Orthorhombic HfZr2TaO8 from first principles

This crystal was built from HfZr2TiO8 (C222; itself made from TiO2 by substitution) by replacing Ti by Ta.

The geometry is from PBEsol (VASP, 520 eV cutoff) under symmetry constraints. Values from the machine-learned potential MACE-MPA-0 follow a separate relaxation.

Computing times, on virtual CPUs of a shared server
Method | k-points | One run
PBEsol (VASP) | 7×7×6 | 2 min on 6 CPUs
r2SCAN (VASP) | 7×7×6 | 5.4 min on 6 CPUs
MACE-MPA-0 | n/a | under 1 s on 1 CPU
One run is the wall time to compute the 12-atom cell from scratch, at fixed geometry with those k-points, plus any analysis of its bands, orbitals and charges, which differs between methods.

The density of states is a broadened average over interpolated bands, and can be 20% or more from the value at the Fermi level itself. The orbitals' densities at the program's own Fermi level add up to more than the PBEsol density of states. Two such values in three are over 10% too low, and some by half.

The crystal is orthorhombic (C222). Its primitive cell in POSCAR format:
HfZr2TaO8
1.0
2.8312 -5.1704 0
2.8312 5.1704 0
0 0 5.6537
O Ta Zr Hf
8 1 2 1
Direct
0.7987 0.2013 0.5
0.7878 0.706 0.7547
0.2013 0.7987 0.5
0.2122 0.294 0.7547
0.3037 0.6963 0
0.294 0.2122 0.2453
0.6963 0.3037 0
0.706 0.7878 0.2453
0.5 0.5 0
0 0.5 0.7485
0.5 0 0.2515
0 0 0.5

Formation energy (eV/atom): PBEsol gives −3.288
Volume per atom (Å³): PBEsol gives 13.79, MACE-MPA-0 gives 14.10
Bulk modulus (GPa): MACE-MPA-0 gives 151
Density of states within 0.4 eV of E_F (states/eV per atom): PBEsol gives 0.30

It has no band gap in PBEsol, and the states at the Fermi level are mainly Ta d and Zr d.

At 0 K, MACE-MPA-0 finds no imaginary vibration at the zone centre.